Relaxed structures: Ba2SrTi3O9

One point defect at a time was put into Ba2SrTi3O9: O vacancy (site 4 of 6); Ti vacancy (site 1 of 3); Ti vacancy (site 3 of 3). The perfect cell has 30 atoms. Its lattice was held, and the atoms relaxed.

A neutral Ti vacancy (site 1 of 3) in Ba2SrTi3O9 (P4mm), 30-atom cell, spin-polarized, relaxed in PBEsol (VASP):
29
Lattice="-3.9449 3.9449 0 -3.9449 -3.9449 0 3.9449 0 12.0242" pbc="T T T"
Ti -3.945 0 0.348
O -3.945 -1.88 0.43
O -5.824 0 0.43
O -2.065 0 0.43
O -3.945 1.88 0.43
Sr -1.972 -1.972 2.208
Sr -1.972 1.972 2.208
O -3.945 0 2.335
O 0 0 2.381
O -3.945 -1.97 4.21
O -5.915 0 4.21
O -1.975 0 4.21
Ti 0 0 4.207
O -3.945 1.97 4.21
Ti -3.945 0 4.27
O -3.945 0 6.179
Ba -1.972 -1.972 6.276
O 0 0 6.259
Ba -1.972 1.972 6.276
O 0 -1.954 8.259
O -1.954 0 8.259
Ti 0 0 8.308
O 1.954 0 8.259
O 0 1.954 8.259
Ti -3.945 0 8.371
O -3.945 0 10.129
O 0 0 10.307
Ba -1.972 -1.972 10.426
Ba -1.972 1.972 10.426

A neutral Ti vacancy (site 3 of 3) in Ba2SrTi3O9 (P4mm), 30-atom cell, spin-polarized, relaxed in PBEsol (VASP):
{"group": "I4/mmm", "cell": {"a": 5.579, "c": 24.048}, "sites": [["Ba", "8g", 0, 0.5, 0.0804], ["O", "4e", 0, 0, 0.0938], ["O", "4e", 0, 0, 0.2515], ["O", "4e", 0, 0, 0.4125], ["O", "8h", 0.2373, 0.2373, 0.5], ["O", "16m", 0.2487, 0.2487, 0.3275], ["Sr", "4d", 0, 0.5, 0.25], ["Ti", "2b", 0, 0, 0.5], ["Ti", "4e", 0, 0, 0.1678], ["Ti", "4e", 0, 0, 0.3316]]}
